Tetragonal ScCoSi from first principles

ScCoSi was modelled from YFeSi (P4/nmm) by replacing Fe by Co, then replacing Y by Lu, then replacing Lu by Sc.

PBEsol: plane-wave DFT (our DFT code), gave the structure
HSE06: hybrid DFT (our DFT code), relaxed for itself
PET-OMat-S: machine-learned potential, relaxed for itself
r2SCAN: meta-GGA DFT (our DFT code), relaxed for itself

Computing times, on virtual CPUs of a shared AMD EPYC server
Method | k-points | One run
PBEsol (our DFT code) | 10×10×6 | 23 s on 1 CPU
r2SCAN (our DFT code) | 10×10×6 | 23 s on 1 CPU
MS0 (VASP) | 10×10×6 | not given
HSE06 (our DFT code) | 8×8×5 | 1.8 min on 4 CPUs
HISS (our DFT code) | 8×8×5 | 83 s on 8 CPUs
PET-OMat-S | n/a | under 1 s on 1 CPU
PBEsol+DMFT (w2dynamics) | 12×12×8 | not given
One run is the wall time to compute the 6-atom cell from scratch, at fixed geometry with those k-points, plus any analysis of its bands, orbitals and charges, which differs between methods. DMFT's k-points and times are for primitive cells, which can have fewer atoms, and one run covers its bands and all the iterations of its loop.

The properties listed below are for a state with no moment on Co. HSE06 tends to make a metal's bands too wide and its moments too large, so a GGA is often nearer to measurement. The density of states is a broadened average over interpolated bands, and can be 20% or more from the value at the Fermi level itself.

The crystal is tetragonal (P4/nmm). Its primitive cell in JSON:
{"lattice_angstrom": [[3.7511, 0.0, 0.0], [0.0, 3.7511, 0.0], [0.0, 0.0, 6.29]], "species": ["Si", "Si", "Co", "Co", "Sc", "Sc"], "fractional": [[0.5, 0.0, 0.7903], [0.0, 0.5, 0.2097], [0.0, 0.0, 0.0], [0.5, 0.5, 0.0], [0.5, 0.0, 0.3223], [0.0, 0.5, 0.6777]]}

At 0 K, PBEsol finds no imaginary vibration at the zone centre.

Property | PBEsol | HSE06 | PET-OMat-S | r2SCAN
Formation energy (eV/atom) | −0.860 | −0.708 | −0.795 | −0.768
Volume per atom (Å³) | 14.75 | 15.00 | 15.22 | 15.06
Bulk modulus (GPa) | 130 | n/a | 122 | 127
Density of states at E_F (states/eV per atom) | 0.66 | 0.29 | n/a | 0.53
Shear modulus (GPa) | 75 | n/a | 72 | 82
Debye temperature from elasticity (K) | 525 | n/a | 517 | 550

It has no band gap in PBEsol, and the states at the Fermi level are mainly Sc d and Co d. It has none in HSE06 or HISS either. Dynamical mean-field theory (PBEsol+DMFT in w2dynamics; U = 7.3 eV and J = 0.88 eV on Co d) describes the paramagnet at 600 K. Such results depend on U and J. The paramagnet is a Fermi liquid. It has a mass enhancement of 1.1 and no large unscreened d moment.

A sample of this composition has been made, with a cell that fits Pnma (Landrum et al., 1998).